Relaxed structures: Ba2FeNbO6

One point defect at a time was put into Ba2FeNbO6: Fe vacancy; Nb vacancy. The perfect cell has 40 atoms. Its lattice was held, and the atoms relaxed.

Ba2FeNbO6 (Fm-3m), spin-polarized, not the ground state, relaxed in r2SCAN:
{"group": "Fm-3m", "cell": {"a": 8.116}, "sites": [["Ba", "8c", 0.25, 0.25, 0.25], ["Fe", "4a", 0, 0, 0], ["Nb", "4b", 0, 0, 0.5], ["O", "24e", 0, 0, 0.2534]]}

Ba2FeNbO6 (Fm-3m), spin-polarized, not the ground state, relaxed in PBEsol:
{"group": "Fm-3m", "cell": {"a": 8.065}, "sites": [["Ba", "8c", 0.25, 0.25, 0.25], ["Fe", "4a", 0, 0, 0], ["Nb", "4b", 0, 0, 0.5], ["O", "24e", 0, 0, 0.253]]}

A neutral Fe vacancy in Ba2FeNbO6 (Fm-3m), 40-atom cell, spin-polarized, not the ground state, relaxed in r2SCAN:
{"group": "Pm-3m", "cell": {"a": 8.116}, "sites": [["Ba", "8g", 0.2435, 0.2435, 0.2435], ["Fe", "3c", 0, 0.5, 0.5], ["Nb", "1b", 0.5, 0.5, 0.5], ["Nb", "3d", 0, 0, 0.5], ["O", "6e", 0, 0, 0.2677], ["O", "6f", 0.2524, 0.5, 0.5], ["O", "12h", 0, 0.254, 0.5]]}

A neutral Fe vacancy in Ba2FeNbO6 (Fm-3m), 40-atom cell, spin-polarized, not the ground state, relaxed in PBEsol:
{"group": "Pm-3m", "cell": {"a": 8.065}, "sites": [["Ba", "8g", 0.24, 0.24, 0.24], ["Fe", "3c", 0, 0.5, 0.5], ["Nb", "1b", 0.5, 0.5, 0.5], ["Nb", "3d", 0, 0, 0.5], ["O", "6e", 0, 0, 0.2665], ["O", "6f", 0.2501, 0.5, 0.5], ["O", "12h", 0, 0.2568, 0.5]]}

A neutral Nb vacancy in Ba2FeNbO6 (Fm-3m), 40-atom cell, spin-polarized, not the ground state, relaxed in r2SCAN:
{"group": "Pm-3m", "cell": {"a": 8.116}, "sites": [["Ba", "8g", 0.2616, 0.2616, 0.2616], ["Fe", "1a", 0, 0, 0], ["Fe", "3c", 0, 0.5, 0.5], ["Nb", "3d", 0, 0, 0.5], ["O", "6e", 0, 0, 0.2518], ["O", "6f", 0.2156, 0.5, 0.5], ["O", "12h", 0, 0.247, 0.5]]}

A neutral Nb vacancy in Ba2FeNbO6 (Fm-3m), 40-atom cell, spin-polarized, not the ground state, relaxed in PBEsol:
{"group": "Pm-3m", "cell": {"a": 8.065}, "sites": [["Ba", "8g", 0.262, 0.262, 0.262], ["Fe", "1a", 0, 0, 0], ["Fe", "3c", 0, 0.5, 0.5], ["Nb", "3d", 0, 0, 0.5], ["O", "6e", 0, 0, 0.2491], ["O", "6f", 0.2173, 0.5, 0.5], ["O", "12h", 0, 0.2477, 0.5]]}
